Computed properties of Cs3Sn2PbI9 (P-3m1)

This crystal was derived from CsSnI3 (Pm-3m) by replacing 33.3% of the Sn by Pb in an ordered pattern.

Structure relaxed by r2SCAN in the program VASP. Also run on that structure: the hybrid HSEsol (VASP). Relaxed separately: PBEsol (VASP).

Computing times, on virtual CPUs of a shared AMD EPYC server
Method | k-points | One run
r2SCAN (VASP) | 4×4×3 | not given
r2SCAN (GPAW) | 4×4×3 | 37 min on 8 CPUs
PBEsol (VASP) | 4×4×3 | not given
SCAN (VASP) | 4×4×3 | not given
HSEsol (VASP) | 2×2×2 | not given
One run is the wall time to compute the 15-atom cell from scratch, at fixed geometry with those k-points, plus any analysis of its bands, orbitals and charges, which differs between methods.

A machine-learned potential finds that this structure, once disturbed, distorts and gains at least 6 meV per atom. Spin-orbit coupling is left out of the properties listed below, though the crystal holds I and Pb. The formation energy's elemental references include the I2 molecule.

The crystal is trigonal (P-3m1). Its primitive cell in fractional coordinates:
a, b, c = 8.853, 8.853, 10.844 Å; α, β, γ = 90°, 90°, 60°
Pb 0 0 0
Sn 0.3333 0.3333 0.3362
Sn 0.6667 0.6667 0.6638
I 0.3369 0.8315 0.8307
I 0.6631 0.1685 0.1693
I 0 0.5 0.5
I 0.1685 0.1685 0.1693
I 0.5 0.5 0.5
I 0.8315 0.8315 0.8307
I 0.8315 0.3369 0.8307
I 0.1685 0.6631 0.1693
I 0.5 0 0.5
Cs 0.3333 0.3333 0.8333
Cs 0.6667 0.6667 0.1667
Cs 0 0 0.5

Property | r2SCAN | HSEsol | PBEsol
Band gap (eV) | 0.85 | 1.01 | 0.44
Formation energy (eV/atom) | −1.236 | n/a | −1.137
Volume per atom (Å³) | 49.07 | n/a | 46.97
Harmonic-mean electron mass (m_e) | 0.131 | n/a | n/a

In r2SCAN the gap is direct in this ordered cell; the valence edge is mainly I p and Sn s; the conduction edge is mainly Sn p and Pb p. Local-orbital BLYP+D3 in the program SIESTA disagrees on the formation energy, giving −1.671 eV/atom.

At 0 K, the machine-learned potential SevenNet-0 finds it unstable, with imaginary vibration at the zone centre (down to 32i cm⁻¹).